Ga13Ge2 (R-3m)

Ga13Ge2 was modelled from B13C2 (R-3m) by replacing C by Ge, then replacing B by Ga.

How was it computed?
The geometry is from r2SCAN (our DFT code, 500 eV cutoff) under symmetry constraints. Values from PBE (our DFT code) and the machine-learned potential PET-OMAD-S follow a separate relaxation.

Computing times, on virtual CPUs of a shared Intel Xeon (Granite Rapids) server
Method | k-points | One run
r2SCAN (our DFT code) | 5×5×5 | 3.4 min on 1 CPU
r2SCAN (GPAW) | 5×5×5 | not given
PBE (our DFT code) | 5×5×5 | 2 min on 1 CPU
RPBE (GPAW) | 5×5×5 | not given
r2SCAN+SOC (our DFT code) | 5×5×5 | 2.9 min on 16 CPUs
PET-OMAD-S | n/a | under 1 s on 1 CPU
One run is the wall time to compute the 15-atom cell from scratch, at fixed geometry with those k-points, plus any analysis of its bands, orbitals and charges, which differs between methods.

The density of states is a broadened average over interpolated bands, and can be 20% or more from the value at the Fermi level itself. The orbitals' densities at the program's own Fermi level add up to more than the r2SCAN density of states. Two such values in three are over 10% too low, and some by half.

Where are the atoms?
The crystal is trigonal (R-3m). Its primitive cell in extended XYZ format, in Å:
15
Lattice="4.1577 2.4005 5.8311 -4.1577 2.4005 5.8311 0 -4.8009 5.8311" pbc="T T T"
Ga 0 0 8.747
Ga 2.094 -1.209 11.213
Ga 0 2.418 11.213
Ga -2.094 -1.209 11.213
Ga 2.094 1.209 6.281
Ga -2.094 1.209 6.281
Ga 0 -2.418 6.281
Ga -1.319 0.762 2.074
Ga 0 -1.524 2.074
Ga 1.319 0.762 2.074
Ga -1.319 -0.762 15.419
Ga 1.319 -0.762 15.419
Ga 0 1.524 15.419
Ge 0 0 11.146
Ge 0 0 6.347

What does the calculation predict?
Formation energy (eV/atom): r2SCAN gives 0.052, PBE gives 0.062, PET-OMAD-S gives 0.085
Volume per atom (Å³): r2SCAN gives 23.28, PBE gives 24.48, PET-OMAD-S gives 23.31
Bulk modulus (GPa): PET-OMAD-S gives 43
Density of states within 0.4 eV of E_F (states/eV per atom): r2SCAN gives 0.25, PBE gives 0.26
Highest phonon at Γ (cm⁻¹): PBE gives 269, PET-OMAD-S gives 291

It has no band gap in r2SCAN, and the states at the Fermi level are mainly Ga p.

What is known of its stability?
At 0 K, PBE finds no imaginary vibration at the zone centre. In r2SCAN it is unstable against its elements.